Relaxed structures: OsSe2

The outermost plane of Se on both faces of a (001) film of OsSe2 was replaced by S or Te. The film has 18 atoms in its cell. They relaxed, at the in-plane lattice that an earlier step gave it.

A (001) film of OsSe2, about 9 Å thick, relaxed in PBEsol (Quantum ESPRESSO):
18
Lattice="5.9311 0 0 0 5.9311 0 0 0 20.397" pbc="T T F"
Se 5.166 2.213 6.514
Se 3.731 5.178 6.514
Os 5.872 0.066 7.346
Os 3.024 3.032 7.346
Se 2.229 0.767 7.912
Se 0.737 3.732 7.912
Se 5.19 0.74 9.477
Se 3.706 3.705 9.477
Os 2.966 0 10.198
Os 0 2.966 10.198
Se 2.225 2.226 10.92
Se 0.741 5.191 10.92
Se 5.194 2.199 12.485
Se 3.702 5.165 12.485
Os 2.907 2.9 13.051
Os 0.059 5.865 13.051
Se 2.2 0.753 13.883
Se 0.765 3.718 13.883

A (001) film of OsSe2, about 9 Å thick, with S for the outermost Se, relaxed in PBEsol (Quantum ESPRESSO):
18
Lattice="5.9311 0 0 0 5.9311 0 0 0 20.3608" pbc="T T F"
S 5.111 2.158 6.657
S 3.786 5.123 6.657
Os 5.793 0.069 7.333
Os 3.103 3.035 7.333
Se 2.23 0.736 7.853
Se 0.736 3.701 7.853
Se 5.184 0.737 9.486
Se 3.713 3.703 9.486
Os 2.966 0 10.18
Os 0 2.966 10.18
Se 2.218 2.228 10.875
Se 0.747 5.194 10.875
Se 5.195 2.23 12.508
Se 3.701 5.195 12.508
Os 2.828 2.896 13.028
Os 0.138 5.862 13.028
S 2.145 0.808 13.703
S 0.821 3.773 13.703

A (001) film of OsSe2, about 9 Å thick, with Te for the outermost Se, relaxed in PBEsol (Quantum ESPRESSO):
18
Lattice="5.9311 0 0 0 5.9311 0 0 0 20.3608" pbc="T T F"
Te 5.247 2.298 6.234
Te 3.65 5.264 6.234
Os 0.012 0.079 7.305
Os 2.954 3.045 7.305
Se 2.23 0.812 7.954
Se 0.735 3.777 7.954
Se 5.195 0.746 9.423
Se 3.701 3.711 9.423
Os 2.966 0 10.18
Os 0 2.966 10.18
Se 2.23 2.22 10.938
Se 0.736 5.185 10.938
Se 5.196 2.154 12.407
Se 3.701 5.12 12.407
Os 2.977 2.886 13.056
Os 5.919 5.852 13.056
Te 2.282 0.667 14.127
Te 0.684 3.633 14.127
